Relaxed structures: Nb2CN

Films of Nb2CN with (010) faces were cut to different thicknesses. Each has the bulk's composition, and bare surfaces. The in-plane lattice was held at the bulk's, and all atoms relaxed.

Nb2CN (Pmmn), relaxed in PBEsol (VASP):
{"group": "Pmmn", "origin": 2, "cell": {"a": 3.126, "b": 4.397, "c": 6.274}, "sites": [["C", "2a", 0.25, 0.25, 0.6255], ["N", "2a", 0.25, 0.25, 0.1256], ["Nb", "2b", 0.25, 0.75, 0.1333], ["Nb", "2b", 0.25, 0.75, 0.6164]]}

The (010) surface of Nb2CN (Pmmn), 4.4 Å film, relaxed in PBEsol (VASP):
8
Lattice="6.2746 0 0 0 3.1261 0 0 0 15.1985" pbc="T T F"
C 2.341 1.563 6.391
N 5.471 1.563 6.483
Nb 0.825 0 6.626
Nb 3.865 0 6.602
Nb 2.41 1.563 8.596
Nb 5.449 1.563 8.572
N 0.803 0 8.716
C 3.933 0 8.808

The (010) surface of Nb2CN (Pmmn), 6.6 Å film, relaxed in PBEsol (VASP):
12
Lattice="6.2746 0 0 0 3.1261 0 0 0 17.3971" pbc="T T F"
C 2.347 1.563 6.393
N 5.489 1.563 6.42
Nb 3.886 0 6.628
Nb 0.814 0 6.674
N 0.803 0 8.699
C 3.915 0 8.699
Nb 2.389 1.563 8.699
Nb 5.461 1.563 8.699
Nb 0.814 0 10.724
Nb 3.886 0 10.769
C 2.347 1.563 11.004
N 5.489 1.563 10.977

The (010) surface of Nb2CN (Pmmn), 8.8 Å film, relaxed in PBEsol (VASP):
16
Lattice="6.2746 0 0 0 3.1261 0 0 0 19.5956" pbc="T T F"
C 2.349 1.563 6.355
N 5.492 1.563 6.486
Nb 0.844 0 6.64
Nb 3.864 0 6.59
N 0.796 0 8.681
C 3.929 0 8.703
Nb 2.418 1.563 8.66
Nb 5.439 1.563 8.683
Nb 0.836 0 10.913
Nb 3.856 0 10.936
C 2.345 1.563 10.892
N 5.478 1.563 10.915
Nb 2.411 1.563 13.006
Nb 5.431 1.563 12.956
N 0.782 0 13.109
C 3.926 0 13.24
